Crystal record: In5As2Sb3 (Cm)

The starting structure is that of InSb (F-43m), with 2/5 of the Sb replaced by As in one ordered arrangement.

Method
VASP relaxed the cell in r2SCAN, with PBE PAW potentials (As, In_d, Sb), a 450 eV cutoff, Gaussian smearing of 0.02 eV. A copy was also relaxed with PBEsol (VASP) and the machine-learned potential PET-MAD-S 1.6+D3(BJ).

Computing times, on virtual CPUs of a shared AMD EPYC server
Method | k-points | One run
r2SCAN (VASP) | 6×6×6 | 3 min on 8 CPUs
PBEsol (VASP) | 6×6×6 | 1.8 min on 4 CPUs
r2SCAN+rVV10 (VASP) | 6×6×6 | 4.7 min on 6 CPUs
CAM-B3LYP (VASP) | 3×3×3 | 13 min on 16 CPUs
HSE06 (VASP) | 3×3×3 | 6.4 min on 16 CPUs
PET-MAD-S 1.6+D3(BJ) | n/a | under 1 s on 1 CPU
One run is the wall time to compute the 10-atom cell from scratch, at fixed geometry with those k-points, plus any analysis of its bands, orbitals and charges, which differs between methods.

Structure
The crystal is monoclinic (Cm). Its primitive cell in extended XYZ format, in Å:
10
Lattice="0 -4.5156 0 -7.4821 2.2578 0.007 -2.0315 2.2578 -9.5945" pbc="T T T"
As -4.081 0 -3.265
As -6.786 0 -9.179
In -9.412 0 -9.547
In -6.17 2.258 -7.85
In -2.8 0 -5.589
In -6.669 0 -3.847
In -3.482 -2.258 -1.925
Sb -7.46 2.258 -5.328
Sb -0.674 -2.258 -1.45
Sb -3.427 2.258 -7.152

Stability
At 0 K, PET-MAD-S 1.6+D3(BJ) finds no imaginary vibration in a supercell of 80 atoms.

Properties
Property | Method and value
Formation energy (eV/atom) | r2SCAN gives −0.290, PBEsol gives −0.110, PET-MAD-S 1.6+D3(BJ) gives −0.255
Volume per atom (Å³) | r2SCAN gives 32.42, PBEsol gives 31.97, PET-MAD-S 1.6+D3(BJ) gives 31.66
Bulk modulus (GPa) | PET-MAD-S 1.6+D3(BJ) gives 49

It has no band gap in r2SCAN.

Experiment
The measured band gap is 0.09 eV at 77 K (Lin et al., 2015; on samples of about this composition whose sites are disordered), while r2SCAN gives 0.00 eV.